Relaxed structures: NaInW2O8

One point defect at a time was put into NaInW2O8: O vacancy (site 3 of 4); O vacancy (site 4 of 4); W vacancy (4-fold site). The perfect cell has 24 atoms. Its lattice was held, and the atoms relaxed.

NaInW2O8 (P2), relaxed in LDA:
{"group": "P2", "cell": {"a": 4.887, "b": 5.766, "c": 4.991, "beta": 91.08}, "sites": [["In", "1d", 0.5, 0.6688, 0.5], ["Na", "1c", 0.5, 0.3032, 0], ["O", "2e", 0.1886, 0.091, 0.195], ["O", "2e", 0.2198, 0.8911, 0.6894], ["O", "2e", 0.2482, 0.6316, 0.1464], ["O", "2e", 0.2491, 0.3771, 0.6286], ["W", "1a", 0, 0.8244, 0], ["W", "1b", 0, 0.179, 0.5]]}

A neutral O vacancy (site 3 of 4) in NaInW2O8 (P2), 24-atom cell, relaxed in LDA:
23
Lattice="-4.7732 0 -5.0092 4.9998 0 -4.971 4.8865 -5.7658 0.0191" pbc="T T T"
W 2.36 -1.06 -8.595
O 3.666 -2.163 -8.035
O 3.418 -5.199 -7.86
O 1.313 -0.704 -7.167
O 1.259 -3.561 -6.912
W 2.443 -4.696 -6.367
In 4.919 -1.945 -6.324
W 7.372 -4.732 -6.236
In -0.436 -1.478 -5.899
O 3.709 -3.654 -5.651
O 3.52 -0.654 -5.362
O 1.688 -5.364 -4.783
O 6.355 -5.252 -4.769
O 6.109 -2.147 -4.562
O 1.206 -2.148 -4.484
Na 0.054 -4.054 -3.864
W 2.425 -1.039 -3.813
Na 4.817 -3.955 -3.709
O 3.608 -2.094 -3.023
O 3.293 -5.297 -2.802
O 1.339 -0.626 -2.221
O 1.173 -3.618 -1.975
O 3.554 -3.622 -0.602

A neutral O vacancy (site 4 of 4) in NaInW2O8 (P2), 24-atom cell, relaxed in LDA:
23
Lattice="-4.7732 0 -5.0092 4.9998 0 -4.971 4.8865 -5.7658 0.0191" pbc="T T T"
W 2.31 -1.057 -8.69
O 3.67 -2.11 -8.071
O 3.458 -5.247 -7.742
O 1.223 -0.91 -7.256
O 1.22 -3.75 -6.834
In 4.825 -1.858 -6.312
W 2.532 -4.795 -6.205
W 7.512 -4.564 -6.191
In -0.294 -2.204 -6.199
O 3.678 -3.558 -5.629
O -1.436 -0.627 -5.328
O 3.576 -0.449 -5.336
O 1.492 -5.256 -4.651
O 6.551 -5.02 -4.689
O 6.092 -2.196 -4.625
O 1.195 -1.989 -4.61
Na 4.837 -4.041 -3.768
W 2.381 -0.947 -3.8
Na -0.006 -3.986 -3.7
O 3.572 -2.124 -3.195
O 3.252 -5.242 -2.71
O 1.304 -0.656 -2.256
O 1.292 -3.513 -1.931

A neutral W vacancy (4-fold site) in NaInW2O8 (P2), 24-atom cell, relaxed in LDA:
23
Lattice="-4.7732 0 -5.0092 4.9998 0 -4.971 4.8865 -5.7658 0.0191" pbc="T T T"
O 3.752 -2.223 -8.109
O 3.35 -5.269 -7.814
O 1.21 -0.964 -7.62
O 1.149 -3.614 -6.771
W 2.445 -4.75 -6.264
In 4.84 -1.81 -6.329
In 0.05 -1.81 -6.199
O 3.741 -3.614 -5.757
O -1.334 -0.546 -5.359
O 6.437 -2.336 -4.909
O 3.68 -0.964 -4.908
O 6.176 -5.365 -4.83
O 1.54 -5.269 -4.714
O 1.138 -2.223 -4.418
W 2.166 -0.777 -3.939
Na -0.055 -4.126 -3.778
Na 4.832 -3.894 -3.759
W -2.276 -0.777 -3.618
O 3.487 -5.365 -2.688
O 3.226 -2.336 -2.609
O 1.224 -0.546 -2.198
O 2.243 -3.184 -1.941
O 2.42 -3.184 -0.607
